Crystal record: SrLaNi4 (F-43m)

SrLaNi4 was built from MgLaNi4 (F-43m) by replacing Mg by Sr.

How was it computed?
Structure relaxed by r2SCAN in our DFT code. Relaxed separately: PBEsol (our DFT code).

Computing times, on virtual CPUs of a shared Intel Xeon server
Method | k-points | One run
r2SCAN (our DFT code) | 9×9×9 | 63 s on 1 CPU
PBEsol (our DFT code) | 9×9×9 | 42 s on 1 CPU
r2SCAN+rVV10 (VASP) | 9×9×9 | not given
HSE06 (our DFT code) | 7×7×7 | 1.7 min on 4 CPUs
PBEsol+DMFT (w2dynamics) | 14×14×14 | not given
One run is the wall time to compute the 6-atom cell from scratch, at fixed geometry with those k-points, plus any analysis of its bands, orbitals and charges, which differs between methods. DMFT's k-points and times are for primitive cells, which can have fewer atoms, and one run covers its bands and all the iterations of its loop.

The properties listed below are for a state with no moment on Ni. The plasma energy is the unscreened one, from the bands' slopes on the Fermi surface, which was sampled on a fine grid of its own, and not on the k-mesh. It is not the plasmon's energy, which is shifted by transitions between bands. Among metals that have been measured, Drude fits to optical data mostly come within 10% of such values for simple and noble metals. They are up to about 40% lower for transition metals and their compounds, and lower still for strongly correlated ones. The resistivity is only the part that phonons cause in a perfect, ordered crystal, by the Boltzmann equation with harmonic phonons and no thermal expansion. In tests, half of 74 compounds measured 1.1 to 2 times r2SCAN's value, or 1.2 to 2.1 times PBEsol's, in part from their defects. A quarter measured more, carbides often several times as much, and a few about a third less than was computed. With a mean free path under about 3 nm a real metal's resistivity begins to saturate. That is left out, and may be why PBEsol puts titanium's and vanadium's about 25% high. Vanadium's is 60% high in r2SCAN, which makes its coupling too strong.

What does the calculation predict?
Property | r2SCAN | PBEsol
Formation energy (eV/atom) | −0.085 | −0.158
Volume per atom (Å³) | 16.34 | 15.85
Resistivity from phonons at 300 K (mean over directions), in μΩ cm | 53.9 | 46.5
Drude plasma energy (mean over directions), in eV | 3.09 | 3.09

It has no band gap in r2SCAN, and the states at the Fermi level are mainly Ni d. It has none in HSE06 either. VdW-DF2 in the program VASP disagrees on the volume per atom, giving 18.52 Å³. Dynamical mean-field theory (PBEsol+DMFT in w2dynamics; U = 8.5 eV and J = 0.93 eV on Ni d; no 4f states) describes the paramagnet at 600 K. Such results depend on U and J. The paramagnet is a Fermi liquid. It has a mass enhancement of 1.5 and no large unscreened d moment.

What is known of its stability?
At 0 K, r2SCAN finds no imaginary vibration in a supercell of 48 atoms.

Where are the atoms?
Cubic, F-43m (No. 216), with a = 7.319 Å
Sr 4c (1/4, 1/4, 1/4)
Ni 16e (0.125, 0.125, 0.625)
La 4a (0, 0, 0)